Relaxed structures: PtTe2

The outermost plane of Te on both faces of a (10-10) film of PtTe2 was replaced by S or Se. The film has 12 atoms in its cell. They relaxed, at the in-plane lattice that an earlier step gave it.

A (10-10) film of PtTe2, about 14 Å thick, relaxed in PBEsol (GPAW):
12
Lattice="4.0373 0 0 0 5.1214 0 0 0 25.8614" pbc="T T F"
Te 0 1.477 6.656
Pt 2.019 0.162 7.722
Te 0 3.851 8.657
Te 2.019 1.463 10.117
Pt 0 0.079 11.16
Te 2.019 3.788 12.19
Te 0 1.333 13.671
Pt 2.019 5.042 14.702
Te 0 3.658 15.744
Te 2.019 1.271 17.204
Pt 0 4.96 18.14
Te 2.019 3.644 19.205

A (10-10) film of PtTe2, about 14 Å thick, with S for the outermost Te, relaxed in PBEsol (GPAW):
12
Lattice="4.0373 0 0 0 5.1214 0 0 0 25.5378" pbc="T T F"
S 0 1.314 6.904
Pt 2.019 0.173 7.643
Te 0 3.835 8.516
Te 2.019 1.464 9.975
Pt 0 0.065 10.984
Te 2.019 3.795 12.061
Te 0 1.327 13.477
Pt 2.019 5.057 14.554
Te 0 3.657 15.563
Te 2.019 1.287 17.022
Pt 0 4.948 17.895
S 2.019 3.807 18.634

A (10-10) film of PtTe2, about 14 Å thick, with Se for the outermost Te, relaxed in PBEsol (GPAW):
12
Lattice="4.0373 0 0 0 5.1214 0 0 0 25.5378" pbc="T T F"
Se 0 1.414 6.722
Pt 2.019 0.171 7.608
Te 0 3.848 8.503
Te 2.019 1.466 9.963
Pt 0 0.078 10.99
Te 2.019 3.795 12.04
Te 0 1.326 13.498
Pt 2.019 5.043 14.547
Te 0 3.655 15.575
Te 2.019 1.273 17.035
Pt 0 4.95 17.929
Se 2.019 3.708 18.816
